Relaxed structures: NaLiSn4Cl10

Hydrostatic pressure was applied to NaLiSn4Cl10. The atoms and the lattice relaxed at each pressure.

NaLiSn4Cl10 (I422), at 2 GPa, relaxed in r2SCAN (VASP):
{"group": "I422", "cell": {"a": 7.652, "c": 13.127}, "sites": [["Cl", "4e", 0, 0, 0.2159], ["Cl", "16k", 0.1488, 0.3099, 0.6061], ["Li", "2b", 0, 0, 0.5], ["Na", "2a", 0, 0, 0], ["Sn", "8j", 0.1637, 0.3363, 0.25]]}

NaLiSn4Cl10 (I422), at 2 GPa, relaxed in PBEsol (GPAW):
{"group": "I422", "cell": {"a": 7.501, "c": 12.932}, "sites": [["Cl", "4e", 0, 0, 0.2194], ["Cl", "16k", 0.1487, 0.3141, 0.6048], ["Li", "2b", 0, 0, 0.5], ["Na", "2a", 0, 0, 0], ["Sn", "8j", 0.1577, 0.3423, 0.25]]}

NaLiSn4Cl10 (I422), at 4 GPa, relaxed in r2SCAN (VASP):
{"group": "I422", "cell": {"a": 7.504, "c": 12.865}, "sites": [["Cl", "4e", 0, 0, 0.22], ["Cl", "16k", 0.1501, 0.3143, 0.6033], ["Li", "2b", 0, 0, 0.5], ["Na", "2a", 0, 0, 0], ["Sn", "8j", 0.1596, 0.3404, 0.25]]}

NaLiSn4Cl10 (I422), at 4 GPa, relaxed in PBEsol (GPAW):
{"group": "I422", "cell": {"a": 7.385, "c": 12.663}, "sites": [["Cl", "4e", 0, 0, 0.2235], ["Cl", "16k", 0.1498, 0.3182, 0.602], ["Li", "2b", 0, 0, 0.5], ["Na", "2a", 0, 0, 0], ["Sn", "8j", 0.1553, 0.3447, 0.25]]}

NaLiSn4Cl10 (I422), at 6 GPa, relaxed in r2SCAN (VASP):
{"group": "I422", "cell": {"a": 7.393, "c": 12.68}, "sites": [["Cl", "4e", 0, 0, 0.2229], ["Cl", "16k", 0.151, 0.3172, 0.6014], ["Li", "2b", 0, 0, 0.5], ["Na", "2a", 0, 0, 0], ["Sn", "8j", 0.1569, 0.3431, 0.25]]}

NaLiSn4Cl10 (I422), at 6 GPa, relaxed in PBEsol (GPAW):
{"group": "I422", "cell": {"a": 7.297, "c": 12.461}, "sites": [["Cl", "4e", 0, 0, 0.2266], ["Cl", "16k", 0.1505, 0.3212, 0.5999], ["Li", "2b", 0, 0, 0.5], ["Na", "2a", 0, 0, 0], ["Sn", "8j", 0.1539, 0.3461, 0.25]]}
